Relaxed structures: SrCu2O2

A uniaxial stress strained SrCu2O2 along [001]. Positive strain is tensile. The atoms and the rest of the lattice relaxed, so that the only stress is the imposed one.

SrCu2O2 (I41/amd), relaxed in optB86b-vdW (VASP):
{"group": "I4_1/amd", "origin": 2, "cell": {"a": 5.443, "c": 9.88}, "sites": [["Cu", "8c", 0, 0, 0], ["O", "8e", 0, 0.25, 0.1269], ["Sr", "4b", 0, 0.25, 0.375]]}

SrCu2O2 (I41/amd), relaxed in TM (VASP):
{"group": "I4_1/amd", "origin": 2, "cell": {"a": 5.368, "c": 9.948}, "sites": [["Cu", "8c", 0, 0, 0], ["O", "8e", 0, 0.25, 0.1288], ["Sr", "4b", 0, 0.25, 0.375]]}

SrCu2O2 (I41/amd), -2% uniaxial strain along [001], relaxed in r2SCAN (our DFT code):
{"group": "I4_1/amd", "origin": 2, "cell": {"a": 5.518, "c": 9.599}, "sites": [["Cu", "8c", 0, 0, 0], ["O", "8e", 0, 0.25, 0.1243], ["Sr", "4b", 0, 0.25, 0.375]]}

SrCu2O2 (I41/amd), -2% uniaxial strain along [001], relaxed in PBEsol (our DFT code):
{"group": "I4_1/amd", "origin": 2, "cell": {"a": 5.477, "c": 9.539}, "sites": [["Cu", "8c", 0, 0, 0], ["O", "8e", 0, 0.25, 0.1253], ["Sr", "4b", 0, 0.25, 0.375]]}

SrCu2O2 (I41/amd), -2% uniaxial strain along [001], relaxed in optB86b-vdW (VASP):
{"group": "I4_1/amd", "origin": 2, "cell": {"a": 5.5, "c": 9.683}, "sites": [["Cu", "8c", 0, 0, 0], ["O", "8e", 0, 0.25, 0.1264], ["Sr", "4b", 0, 0.25, 0.375]]}

SrCu2O2 (I41/amd), -2% uniaxial strain along [001], relaxed in TM (VASP):
{"group": "I4_1/amd", "origin": 2, "cell": {"a": 5.423, "c": 9.75}, "sites": [["Cu", "8c", 0, 0, 0], ["O", "8e", 0, 0.25, 0.1283], ["Sr", "4b", 0, 0.25, 0.375]]}

SrCu2O2 (I41/amd), -2% uniaxial strain along [001], relaxed in r2SCAN+D4 (our DFT code):
{"group": "I4_1/amd", "origin": 2, "cell": {"a": 5.485, "c": 9.594}, "sites": [["Cu", "8c", 0, 0, 0], ["O", "8e", 0, 0.25, 0.125], ["Sr", "4b", 0, 0.25, 0.375]]}

SrCu2O2 (I41/amd), -1% uniaxial strain along [001], relaxed in r2SCAN (our DFT code):
{"group": "I4_1/amd", "origin": 2, "cell": {"a": 5.487, "c": 9.697}, "sites": [["Cu", "8c", 0, 0, 0], ["O", "8e", 0, 0.25, 0.1247], ["Sr", "4b", 0, 0.25, 0.375]]}

SrCu2O2 (I41/amd), -1% uniaxial strain along [001], relaxed in PBEsol (our DFT code):
{"group": "I4_1/amd", "origin": 2, "cell": {"a": 5.447, "c": 9.637}, "sites": [["Cu", "8c", 0, 0, 0], ["O", "8e", 0, 0.25, 0.1257], ["Sr", "4b", 0, 0.25, 0.375]]}

SrCu2O2 (I41/amd), -1% uniaxial strain along [001], relaxed in optB86b-vdW (VASP):
{"group": "I4_1/amd", "origin": 2, "cell": {"a": 5.47, "c": 9.781}, "sites": [["Cu", "8c", 0, 0, 0], ["O", "8e", 0, 0.25, 0.1267], ["Sr", "4b", 0, 0.25, 0.375]]}

SrCu2O2 (I41/amd), -1% uniaxial strain along [001], relaxed in TM (VASP):
{"group": "I4_1/amd", "origin": 2, "cell": {"a": 5.393, "c": 9.849}, "sites": [["Cu", "8c", 0, 0, 0], ["O", "8e", 0, 0.25, 0.1286], ["Sr", "4b", 0, 0.25, 0.375]]}

SrCu2O2 (I41/amd), -1% uniaxial strain along [001], relaxed in r2SCAN+D4 (our DFT code):
{"group": "I4_1/amd", "origin": 2, "cell": {"a": 5.455, "c": 9.692}, "sites": [["Cu", "8c", 0, 0, 0], ["O", "8e", 0, 0.25, 0.1254], ["Sr", "4b", 0, 0.25, 0.375]]}

SrCu2O2 (I41/amd), +1% uniaxial strain along [001], relaxed in r2SCAN (our DFT code):
{"group": "I4_1/amd", "origin": 2, "cell": {"a": 5.432, "c": 9.893}, "sites": [["Cu", "8c", 0, 0, 0], ["O", "8e", 0, 0.25, 0.125], ["Sr", "4b", 0, 0.25, 0.375]]}

SrCu2O2 (I41/amd), +1% uniaxial strain along [001], relaxed in PBEsol (our DFT code):
{"group": "I4_1/amd", "origin": 2, "cell": {"a": 5.392, "c": 9.831}, "sites": [["Cu", "8c", 0, 0, 0], ["O", "8e", 0, 0.25, 0.126], ["Sr", "4b", 0, 0.25, 0.375]]}

SrCu2O2 (I41/amd), +1% uniaxial strain along [001], relaxed in optB86b-vdW (VASP):
{"group": "I4_1/amd", "origin": 2, "cell": {"a": 5.417, "c": 9.979}, "sites": [["Cu", "8c", 0, 0, 0], ["O", "8e", 0, 0.25, 0.127], ["Sr", "4b", 0, 0.25, 0.375]]}

SrCu2O2 (I41/amd), +1% uniaxial strain along [001], relaxed in TM (VASP):
{"group": "I4_1/amd", "origin": 2, "cell": {"a": 5.344, "c": 10.048}, "sites": [["Cu", "8c", 0, 0, 0], ["O", "8e", 0, 0.25, 0.1288], ["Sr", "4b", 0, 0.25, 0.375]]}

SrCu2O2 (I41/amd), +1% uniaxial strain along [001], relaxed in r2SCAN+D4 (our DFT code):
{"group": "I4_1/amd", "origin": 2, "cell": {"a": 5.401, "c": 9.888}, "sites": [["Cu", "8c", 0, 0, 0], ["O", "8e", 0, 0.25, 0.1257], ["Sr", "4b", 0, 0.25, 0.375]]}

SrCu2O2 (I41/amd), +2% uniaxial strain along [001], relaxed in r2SCAN (our DFT code):
{"group": "I4_1/amd", "origin": 2, "cell": {"a": 5.408, "c": 9.991}, "sites": [["Cu", "8c", 0, 0, 0], ["O", "8e", 0, 0.25, 0.125], ["Sr", "4b", 0, 0.25, 0.375]]}

SrCu2O2 (I41/amd), +2% uniaxial strain along [001], relaxed in PBEsol (our DFT code):
{"group": "I4_1/amd", "origin": 2, "cell": {"a": 5.367, "c": 9.929}, "sites": [["Cu", "8c", 0, 0, 0], ["O", "8e", 0, 0.25, 0.126], ["Sr", "4b", 0, 0.25, 0.375]]}

SrCu2O2 (I41/amd), +2% uniaxial strain along [001], relaxed in optB86b-vdW (VASP):
{"group": "I4_1/amd", "origin": 2, "cell": {"a": 5.393, "c": 10.078}, "sites": [["Cu", "8c", 0, 0, 0], ["O", "8e", 0, 0.25, 0.127], ["Sr", "4b", 0, 0.25, 0.375]]}

SrCu2O2 (I41/amd), +2% uniaxial strain along [001], relaxed in TM (VASP):
{"group": "I4_1/amd", "origin": 2, "cell": {"a": 5.322, "c": 10.147}, "sites": [["Cu", "8c", 0, 0, 0], ["O", "8e", 0, 0.25, 0.1288], ["Sr", "4b", 0, 0.25, 0.375]]}

SrCu2O2 (I41/amd), +2% uniaxial strain along [001], relaxed in r2SCAN+D4 (our DFT code):
{"group": "I4_1/amd", "origin": 2, "cell": {"a": 5.377, "c": 9.986}, "sites": [["Cu", "8c", 0, 0, 0], ["O", "8e", 0, 0.25, 0.1257], ["Sr", "4b", 0, 0.25, 0.375]]}

SrCu2O2 (I41/amd), +2% uniaxial strain along [001], other dimensions held, relaxed in r2SCAN (our DFT code):
{"group": "I4_1/amd", "origin": 2, "cell": {"a": 5.459, "c": 9.991}, "sites": [["Cu", "8c", 0, 0, 0], ["O", "8e", 0, 0.25, 0.1239], ["Sr", "4b", 0, 0.25, 0.375]]}

SrCu2O2 (I41/amd), +2% uniaxial strain along [001], other dimensions held, relaxed in PBEsol (our DFT code):
{"group": "I4_1/amd", "origin": 2, "cell": {"a": 5.418, "c": 9.929}, "sites": [["Cu", "8c", 0, 0, 0], ["O", "8e", 0, 0.25, 0.1249], ["Sr", "4b", 0, 0.25, 0.375]]}

SrCu2O2 (I41/amd), +2% uniaxial strain along [001], other dimensions held, relaxed in optB86b-vdW (VASP):
{"group": "I4_1/amd", "origin": 2, "cell": {"a": 5.443, "c": 10.078}, "sites": [["Cu", "8c", 0, 0, 0], ["O", "8e", 0, 0.25, 0.126], ["Sr", "4b", 0, 0.25, 0.375]]}

SrCu2O2 (I41/amd), +2% uniaxial strain along [001], other dimensions held, relaxed in TM (VASP):
{"group": "I4_1/amd", "origin": 2, "cell": {"a": 5.366, "c": 10.147}, "sites": [["Cu", "8c", 0, 0, 0], ["O", "8e", 0, 0.25, 0.1278], ["Sr", "4b", 0, 0.25, 0.375]]}

SrCu2O2 (I41/amd), +2% uniaxial strain along [001], other dimensions held, relaxed in r2SCAN+D4 (our DFT code):
{"group": "I4_1/amd", "origin": 2, "cell": {"a": 5.427, "c": 9.986}, "sites": [["Cu", "8c", 0, 0, 0], ["O", "8e", 0, 0.25, 0.1246], ["Sr", "4b", 0, 0.25, 0.375]]}
